Relaxed structures: CsCaF3

In CsCaF3, every F atom was replaced by Cl or Br. Each began in the structure of CsCaF3, and the atoms and the lattice relaxed within its symmetry.

CsCaF3 (Pm-3m), relaxed in r2SCAN+rVV10 (VASP):
{"group": "Pm-3m", "cell": {"a": 4.497}, "sites": [["Ca", "1b", 0.5, 0.5, 0.5], ["Cs", "1a", 0, 0, 0], ["F", "3c", 0, 0.5, 0.5]]}

CsCaCl3 (Pm-3m), relaxed in r2SCAN (VASP):
{"group": "Pm-3m", "cell": {"a": 5.414}, "sites": [["Ca", "1b", 0.5, 0.5, 0.5], ["Cl", "3c", 0, 0.5, 0.5], ["Cs", "1a", 0, 0, 0]]}

CsCaCl3 (Pm-3m), relaxed in PBE (ABINIT):
{"group": "Pm-3m", "cell": {"a": 5.474}, "sites": [["Ca", "1b", 0.5, 0.5, 0.5], ["Cl", "3c", 0, 0.5, 0.5], ["Cs", "1a", 0, 0, 0]]}

CsCaCl3 (Pm-3m), relaxed in r2SCAN+rVV10 (VASP):
{"group": "Pm-3m", "cell": {"a": 5.371}, "sites": [["Ca", "1b", 0.5, 0.5, 0.5], ["Cl", "3c", 0, 0.5, 0.5], ["Cs", "1a", 0, 0, 0]]}

CsCaBr3 (Pm-3m), relaxed in r2SCAN+rVV10 (VASP):
{"group": "Pm-3m", "cell": {"a": 5.666}, "sites": [["Br", "3c", 0, 0.5, 0.5], ["Ca", "1b", 0.5, 0.5, 0.5], ["Cs", "1a", 0, 0, 0]]}
